Relaxed structures: Cd2Sn3ZnO6

One point defect at a time was put into Cd2Sn3ZnO6: O vacancy (next to 1 Cd, 2 Sn and 1 Zn); Cd-on-Sn antisite (site 3 of 3); Cu interstitial. The perfect cell has 24 atoms. Its lattice was held, and the atoms relaxed.

A neutral O vacancy (next to 1 Cd, 2 Sn and 1 Zn) in Cd2Sn3ZnO6 (Cm), 24-atom cell, relaxed in r2SCAN+D3(BJ):
23
Lattice="6.4864 2.7479 -2.9654 1.2911 5.4957 5.2865 1.2911 -5.4957 5.2865" pbc="T T T"
O 1.397 1.273 0.238
Cd 5.567 0.02 0.4
O 3.914 1.496 1.149
O 3.87 4.034 1.152
O 3.889 -1.35 1.435
O 6.57 -1.48 1.927
Cd 2.341 0.15 1.923
O 6.487 1.422 2.028
O 6.422 4.026 1.974
O 6.648 6.902 2.104
Sn 4.904 2.726 2.517
Zn 7.457 0.004 3.176
Zn 7.249 5.281 3.265
Sn 1.504 -0.022 4.423
Sn 4.162 -2.763 5.174
Sn 3.892 2.998 5.385
O 2.593 -1.487 5.487
Cd 6.857 -0.044 5.596
O 2.494 1.381 5.63
O 5.188 1.591 6.397
Cd 3.626 0.012 7.008
Sn 6.314 2.74 7.687
Sn 2.891 -0.024 9.631

A neutral O vacancy (next to 1 Cd, 2 Sn and 1 Zn) in Cd2Sn3ZnO6 (Cm), 24-atom cell, relaxed in rVV10 (doubtful: it relaxed to a cell whose proportions differ from the given one's by over 8%):
23
Lattice="6.6247 2.8077 -3.0023 1.3342 5.6159 5.3869 1.3345 -5.6158 5.3867" pbc="T T T"
O 1.527 1.117 0.199
Cd 5.661 0.062 0.419
O 3.995 1.542 1.212
O 4.006 -1.377 1.503
O 6.725 -1.434 1.975
Cd 2.441 0.145 1.997
O 6.581 4.174 1.977
O 6.617 1.506 2.07
O 6.861 7.112 2.171
Sn 5.006 2.854 2.576
Zn 7.548 0.091 3.261
Zn 7.386 5.402 3.35
Sn 1.55 -0.019 4.512
Sn 4.253 -2.883 5.267
O 2.623 -1.629 5.578
Sn 4.001 3.007 5.583
Cd 7.034 -0.027 5.711
O 2.548 1.317 5.81
O 5.302 -1.49 6.477
O 5.355 1.602 6.583
Cd 3.752 -0.064 7.109
Sn 6.501 2.818 7.872
Sn 2.924 0.07 9.732

A neutral O vacancy (next to 1 Cd, 2 Sn and 1 Zn) in Cd2Sn3ZnO6 (Cm), 24-atom cell, relaxed in r2SCAN+rVV10:
23
Lattice="6.4818 2.7429 -2.967 1.2904 5.4858 5.2898 1.2904 -5.4858 5.2898" pbc="T T T"
O 1.388 1.282 0.243
Cd 5.565 0.016 0.402
O 3.914 1.49 1.145
O 3.868 4.027 1.158
O 3.883 -1.348 1.437
O 6.565 -1.482 1.928
Cd 2.336 0.154 1.924
O 6.485 1.413 2.028
O 6.417 4.016 1.977
O 6.641 6.884 2.102
Sn 4.901 2.716 2.518
Zn 7.457 -0.004 3.178
Zn 7.242 5.272 3.267
Sn 1.504 -0.021 4.426
Sn 4.161 -2.753 5.176
Sn 3.891 2.996 5.384
O 2.594 -1.476 5.493
Cd 6.852 -0.045 5.6
O 2.493 1.387 5.633
O 5.185 1.586 6.396
Cd 3.622 0.017 7.015
Sn 6.308 2.732 7.691
Sn 2.895 -0.03 9.64

A neutral Cd-on-Sn antisite (site 3 of 3) in Cd2Sn3ZnO6 (Cm), 24-atom cell, relaxed in r2SCAN+D3(BJ):
24
Lattice="6.4864 2.7479 -2.9654 1.2911 5.4957 5.2865 1.2911 -5.4957 5.2865" pbc="T T T"
Cd 5.391 0.098 0.488
O 4.055 3.994 0.989
O 3.697 1.509 1.315
O 3.775 -1.5 1.388
Cd 1.989 0.144 1.878
O 6.589 6.845 1.932
O 6.545 -1.555 1.96
O 6.272 1.311 2.325
O 6.294 4.115 2.479
Zn 7.636 0.025 2.615
Sn 4.854 2.725 2.558
Zn 7.468 5.508 3.402
Cd 1.438 0.19 4.445
Sn 4.208 -2.781 5.114
O 2.61 -4.06 5.261
Sn 4.066 2.823 5.304
O 2.702 -1.455 5.479
O 2.615 4.236 5.561
O 2.594 1.581 5.836
Cd 7.082 -0.223 5.904
O 5.362 1.418 6.253
Cd 3.666 -0.035 6.936
Sn 6.305 2.647 7.63
Sn 2.9 -0.083 9.528

A neutral Cd-on-Sn antisite (site 3 of 3) in Cd2Sn3ZnO6 (Cm), 24-atom cell, relaxed in rVV10 (doubtful: it relaxed to a cell whose proportions differ from the given one's by over 8%):
24
Lattice="6.6247 2.8077 -3.0023 1.3342 5.6159 5.3869 1.3345 -5.6158 5.3867" pbc="T T T"
Cd 5.663 0.044 0.485
O 4.03 4.112 1.115
O 3.928 1.496 1.179
Cd 2.291 0.007 1.884
O 6.648 -1.481 2.044
O 6.685 7.081 2.095
O 6.504 1.371 2.195
O 6.528 4.24 2.251
Sn 5.05 2.809 2.484
Zn 7.664 0.02 3.18
Zn 7.68 5.604 3.221
Cd 1.605 0.022 4.492
Sn 4.183 -2.813 5.305
Sn 4.197 2.817 5.319
O 2.629 -4.195 5.634
O 2.67 4.225 5.66
O 2.658 -1.528 5.824
Cd 7.1 -0.062 5.849
O 2.671 1.551 5.885
O 5.408 1.477 6.503
O 5.306 4.122 6.582
Cd 3.71 -0.009 7.186
Sn 6.41 2.792 7.83
Sn 2.969 -0.007 9.829

A neutral Cd-on-Sn antisite (site 3 of 3) in Cd2Sn3ZnO6 (Cm), 24-atom cell, relaxed in r2SCAN+rVV10:
24
Lattice="6.4818 2.7429 -2.967 1.2904 5.4858 5.2898 1.2904 -5.4858 5.2898" pbc="T T T"
Cd 5.385 0.096 0.493
O 4.062 3.986 0.983
O 3.687 1.505 1.325
O 3.762 -1.493 1.398
Cd 1.977 0.149 1.879
O 6.583 6.828 1.925
O 6.536 -1.55 1.954
O 6.269 1.312 2.321
O 6.289 4.113 2.487
Zn 7.629 0.022 2.639
Sn 4.847 2.725 2.562
Zn 7.461 5.506 3.401
Cd 1.436 0.186 4.46
Sn 4.209 -2.778 5.116
O 2.607 -4.054 5.266
Sn 4.061 2.821 5.309
O 2.702 -1.45 5.481
O 2.603 4.229 5.571
O 2.591 1.577 5.843
Cd 7.106 -0.237 5.886
O 5.362 1.417 6.245
Cd 3.679 -0.035 6.939
Sn 6.299 2.638 7.63
Sn 2.897 -0.082 9.529

A neutral Cu interstitial in Cd2Sn3ZnO6 (Cm), 24-atom cell, relaxed in r2SCAN+D3(BJ):
25
Lattice="6.4864 2.7479 -2.9654 1.2911 5.4957 5.2865 1.2911 -5.4957 5.2865" pbc="T T T"
Cd 5.525 -0.149 0.398
O 3.815 1.37 0.744
O 3.774 3.965 1.159
O 6.512 1.378 1.699
O 3.58 -1.455 1.793
Cd 2.184 0.305 1.851
O 6.377 -1.48 2.046
O 6.367 4.006 2.01
O 6.457 6.909 2.033
Sn 4.779 2.44 2.215
Sn 4.905 -2.804 2.529
Zn 7.324 0.117 3.157
Zn 7.498 5.628 3.168
Cu 5.785 4.001 3.889
Sn 1.533 0.17 4.393
Sn 3.97 -2.626 5.121
O 2.419 -3.877 5.519
O 2.542 -1.19 5.544
Sn 4.109 3.007 5.452
Cd 6.746 0.038 5.612
O 2.544 1.631 5.607
O 2.47 4.313 5.764
O 5.146 1.493 6.529
Cd 3.544 0.057 7.121
Sn 2.775 0.06 9.716

A neutral Cu interstitial in Cd2Sn3ZnO6 (Cm), 24-atom cell, relaxed in rVV10 (doubtful: it relaxed to a cell whose proportions differ from the given one's by over 8%):
25
Lattice="6.6247 2.8077 -3.0023 1.3342 5.6159 5.3869 1.3345 -5.6158 5.3867" pbc="T T T"
Cd 5.656 -0.124 0.422
O 3.885 1.395 0.808
O 3.862 4.055 1.18
O 3.631 -1.523 1.848
O 6.656 1.4 1.765
Cd 2.225 0.283 1.882
O 6.508 -1.512 2.079
O 6.522 4.094 2.054
O 6.622 7.057 2.073
Sn 4.893 2.515 2.275
Sn 5.02 -2.878 2.58
Zn 7.484 0.112 3.242
Zn 7.689 5.779 3.24
Cu 5.944 4.125 3.975
Sn 1.589 0.164 4.483
Sn 4.062 -2.691 5.235
O 2.471 -3.96 5.647
Sn 4.221 3.063 5.554
O 2.604 -1.217 5.684
Cd 6.931 0.021 5.734
O 2.61 1.672 5.74
O 2.548 4.417 5.852
O 5.306 1.51 6.634
Cd 3.667 0.068 7.244
Sn 2.866 0.076 9.881

A neutral Cu interstitial in Cd2Sn3ZnO6 (Cm), 24-atom cell, relaxed in r2SCAN+rVV10:
25
Lattice="6.4818 2.7429 -2.967 1.2904 5.4858 5.2898 1.2904 -5.4858 5.2898" pbc="T T T"
Cd 5.519 -0.156 0.401
O 3.814 1.366 0.737
O 3.77 3.96 1.161
O 6.507 1.373 1.7
O 3.587 -1.445 1.787
Cd 2.184 0.309 1.853
O 6.359 3.999 2.011
O 6.453 6.893 2.033
O 6.376 -1.476 2.051
Sn 4.772 2.431 2.216
Sn 4.903 -2.8 2.531
Zn 7.32 0.118 3.161
Zn 7.494 5.619 3.176
Cu 5.779 3.995 3.886
Sn 1.53 0.17 4.394
Sn 3.968 -2.619 5.122
O 2.419 -3.87 5.524
O 2.537 -1.189 5.549
Sn 4.107 3.003 5.453
Cd 6.741 0.035 5.619
O 2.542 1.627 5.611
O 2.469 4.306 5.774
O 5.142 1.49 6.532
Cd 3.538 0.058 7.126
Sn 2.777 0.059 9.722
